Relaxed structures: WMoTe4

One point defect at a time was put into WMoTe4: Te-on-W antisite; Te interstitial; H interstitial. The perfect cell has 24 atoms. Its lattice was held, and the atoms relaxed.

A neutral Te-on-W antisite in WMoTe4 (P-6m2), 24-atom cell, relaxed in PBE+D3(BJ) (VASP):
{"group": "Amm2", "cell": {"a": 13.714, "b": 6.995, "c": 12.116}, "sites": [["Mo", "2b", 0.5, 0, 0.1714], ["Mo", "2b", 0.5, 0, 0.666], ["Mo", "4e", 0.5, 0.2482, 0.4161], ["Te", "2a", 0, 0, 0.7865], ["Te", "4c", 0.1192, 0, 0.1736], ["Te", "4c", 0.168, 0, 0.6428], ["Te", "4c", 0.3648, 0, 0.3352], ["Te", "4c", 0.3686, 0, 0.8333], ["Te", "8f", 0.138, 0.2476, 0.4277], ["Te", "8f", 0.3695, 0.2452, 0.0839], ["W", "2a", 0, 0, 0.357], ["W", "4d", 0, 0.2044, 0.5887]]}

A neutral Te interstitial in WMoTe4 (P-6m2), 24-atom cell, spin-polarized, relaxed in PBE+D3(BJ) (VASP):
{"group": "P3m1", "cell": {"a": 6.995, "c": 13.714}, "sites": [["Mo", "1a", 0, 0, 0.5288], ["Mo", "3d", 0.5027, 0.0054, 0.5182], ["Te", "1a", 0, 0, 0.1208], ["Te", "1a", 0, 0, 0.8484], ["Te", "1b", "1/3", "2/3", 0.2508], ["Te", "1c", "2/3", "1/3", 0.3814], ["Te", "1c", "2/3", "1/3", 0.6502], ["Te", "3d", 0.0077, 0.5038, 0.849], ["Te", "3d", 0.1595, 0.3191, 0.3937], ["Te", "3d", 0.1695, 0.339, 0.6497], ["Te", "3d", 0.5085, 0.017, 0.1071], ["W", "1c", "2/3", "1/3", 0.97], ["W", "3d", 0.1628, 0.3255, 0.9823]]}

A neutral H interstitial in WMoTe4 (P-6m2), 24-atom cell, spin-polarized, relaxed in PBE+D3(BJ) (VASP):
{"group": "P-6m2", "cell": {"a": 6.995, "c": 13.714}, "sites": [["H", "1f", "2/3", "1/3", 0.5], ["Mo", "1d", "1/3", "2/3", 0.5], ["Mo", "3k", 0.3434, 0.1717, 0.5], ["Te", "2g", 0, 0, 0.3695], ["Te", "2h", "1/3", "2/3", 0.1328], ["Te", "6n", 0.0048, 0.5024, 0.3636], ["Te", "6n", 0.3331, 0.1665, 0.1335], ["W", "1a", 0, 0, 0], ["W", "3j", 0.5005, 0.0011, 0]]}
